Relaxed structures: Ca5PdAu4

The outermost plane of Au on both faces of a (110) film of Ca5PdAu4 was replaced by Li, Cu or Ag. The film has 30 atoms in its cell. They relaxed, at the in-plane lattice that an earlier step gave it.

A (110) film of Ca5PdAu4, about 8 Å thick, relaxed in PBEsol:
30
Lattice="17.7575 0 0 0 5.013 0 0 0 18.0133" pbc="T T F"
Ca 0 2.507 6.49
Ca 3.617 2.507 6.51
Ca 7.19 2.507 6.484
Ca 10.568 2.507 6.484
Ca 14.141 2.507 6.51
Au 1.802 0 6.705
Au 5.437 0 6.676
Pd 8.879 0 6.697
Au 12.32 0 6.676
Au 15.956 0 6.705
Ca 0 0 9.007
Ca 3.631 0 9.007
Ca 7.218 0 9.007
Ca 10.54 0 9.007
Ca 14.127 0 9.007
Au 1.794 2.507 9.007
Au 5.426 2.507 9.007
Pd 8.879 2.507 9.007
Au 12.331 2.507 9.007
Au 15.964 2.507 9.007
Au 1.802 0 11.308
Au 5.437 0 11.337
Pd 8.879 0 11.317
Au 12.32 0 11.337
Au 15.956 0 11.308
Ca 0 2.507 11.524
Ca 3.617 2.507 11.503
Ca 7.19 2.507 11.529
Ca 10.568 2.507 11.529
Ca 14.141 2.507 11.503

A (110) film of Ca5PdAu4, about 8 Å thick, with Li for the outermost Au, relaxed in PBEsol:
30
Lattice="17.7575 0 0 0 5.013 0 0 0 18.0469" pbc="T T F"
Li 1.818 0 5.191
Li 15.939 0 5.191
Li 5.528 0 5.546
Li 12.229 0 5.546
Ca 0 2.507 6.602
Ca 3.589 2.507 6.637
Ca 7.248 2.507 6.604
Ca 10.51 2.507 6.604
Ca 14.169 2.507 6.637
Pd 8.879 0 6.7
Ca 0 0 9.023
Ca 3.58 0 9.023
Ca 7.158 0 9.023
Ca 10.6 0 9.023
Ca 14.178 0 9.023
Au 1.772 2.507 9.023
Au 5.409 2.507 9.023
Pd 8.879 2.507 9.023
Au 12.348 2.507 9.023
Au 15.985 2.507 9.023
Pd 8.879 0 11.347
Ca 0 2.507 11.445
Ca 3.589 2.507 11.41
Ca 7.248 2.507 11.442
Ca 10.51 2.507 11.442
Ca 14.169 2.507 11.41
Li 5.528 0 12.501
Li 12.229 0 12.501
Li 1.818 0 12.856
Li 15.939 0 12.856

A (110) film of Ca5PdAu4, about 8 Å thick, with Cu for the outermost Au, relaxed in PBEsol:
30
Lattice="17.7575 0 0 0 5.013 0 0 0 18.0469" pbc="T T F"
Ca 7.184 2.507 6.524
Ca 10.574 2.507 6.524
Ca 0 2.507 6.555
Ca 3.609 2.507 6.584
Ca 14.148 2.507 6.584
Pd 8.879 0 6.729
Cu 1.794 0 6.819
Cu 5.426 0 6.785
Cu 12.331 0 6.785
Cu 15.963 0 6.819
Ca 0 0 9.023
Ca 3.628 0 9.023
Ca 7.212 0 9.023
Ca 10.546 0 9.023
Ca 14.129 0 9.023
Au 1.787 2.507 9.023
Au 5.432 2.507 9.023
Pd 8.879 2.507 9.023
Au 12.325 2.507 9.023
Au 15.97 2.507 9.023
Cu 1.794 0 11.228
Cu 15.963 0 11.228
Cu 5.426 0 11.262
Pd 8.879 0 11.318
Cu 12.331 0 11.262
Ca 0 2.507 11.492
Ca 3.609 2.507 11.463
Ca 7.184 2.507 11.523
Ca 10.574 2.507 11.523
Ca 14.148 2.507 11.463

A (110) film of Ca5PdAu4, about 8 Å thick, with Ag for the outermost Au, relaxed in PBEsol:
30
Lattice="17.7575 0 0 0 5.013 0 0 0 18.0469" pbc="T T F"
Ca 0 2.507 6.487
Ca 3.615 2.507 6.528
Ca 7.215 2.507 6.506
Ca 10.543 2.507 6.506
Ca 14.143 2.507 6.528
Ag 1.794 0 6.626
Ag 5.438 0 6.622
Ag 12.319 0 6.622
Ag 15.963 0 6.626
Pd 8.879 0 6.711
Ca 0 0 9.023
Ca 3.619 0 9.023
Ca 7.221 0 9.023
Ca 10.537 0 9.023
Ca 14.138 0 9.023
Au 1.781 2.507 9.023
Au 5.426 2.507 9.023
Pd 8.879 2.507 9.023
Au 12.331 2.507 9.023
Au 15.977 2.507 9.023
Pd 8.879 0 11.336
Ag 1.794 0 11.421
Ag 5.438 0 11.425
Ag 12.319 0 11.425
Ag 15.963 0 11.421
Ca 3.615 2.507 11.519
Ca 7.215 2.507 11.541
Ca 10.543 2.507 11.541
Ca 14.143 2.507 11.519
Ca 0 2.507 11.56
